Crystal record: Zr2PdMn3Al2 (P3m1)

This crystal was built from Zr2PdCu3Al2 (P3m1) by replacing Cu by Mn.

Method
r2SCAN: meta-GGA DFT (our DFT code), gave the structure
HSE06: hybrid DFT (our DFT code), relaxed for itself

Computing times, on virtual CPUs of a shared AMD EPYC server
Method | k-points | One run
r2SCAN (our DFT code) | 10×10×5 | 1.8 min on 2 CPUs
r2SCAN+rVV10 (our DFT code) | 10×10×5 | 1.9 min on 1 CPU
HSEsol (our DFT code) | 8×8×4 | 3.2 min on 8 CPUs
HSE06 (our DFT code) | 8×8×4 | 3 min on 8 CPUs
One run is the wall time to compute the 8-atom cell from scratch, at fixed geometry with those k-points, plus any analysis of its bands, orbitals and charges, which differs between methods.

r2SCAN tends to overstate a metal's moments. The formation energy's elemental references include antiferromagnetic fcc Mn. HSE06 tends to make a metal's bands too wide and its moments too large, so a GGA is often nearer to measurement. The density of states is a broadened average over interpolated bands, and can be 20% or more from the value at the Fermi level itself. Bulk Zr2PdMn3Al2 was computed with parallel spins. At its relaxed geometry under PBEsol, the lower of two antiparallel starts ends within 15 meV per magnetic atom, so the true order is left open. That test may not hold for r2SCAN, which finds much larger moments.

Structure
The crystal is trigonal (P3m1). Its primitive cell in JSON:
{"lattice_angstrom": [[4.3315, 0.0, 0.0], [-2.1658, 3.7512, 0.0], [0.0, 0.0, 8.5448]], "species": ["Al", "Al", "Mn", "Mn", "Mn", "Zr", "Zr", "Pd"], "fractional": [[0.6667, 0.3333, 0.2384], [0.6667, 0.3333, 0.7296], [0.0, 0.0, 0.3252], [0.3333, 0.6667, 0.1706], [0.3333, 0.6667, 0.8329], [0.0, 0.0, 0.0032], [0.3333, 0.6667, 0.5017], [0.0, 0.0, 0.66]]}

Properties
Property | r2SCAN | HSE06
Formation energy (eV/atom) | −0.329 | −0.275
Spin moment per atom (μB) | 1.26 | 1.32
Volume per atom (Å³) | 17.35 | 17.99
Density of states at E_F (states/eV per atom) | 0.44 | 0.35

It has no band gap in r2SCAN, and the states at the Fermi level are mainly Mn d and Zr d. It has none in HSEsol or HSE06 either. Local-orbital LDA in the program SIESTA disagrees on the density of states at E_F, giving 1.13 states/eV per atom. PBEsol in our DFT code disagrees on the density of states at E_F, giving 1.05 states/eV per atom.

Stability
At 0 K, the machine-learned potential MACE-MPA-0 finds no imaginary vibration in a supercell of 32 atoms.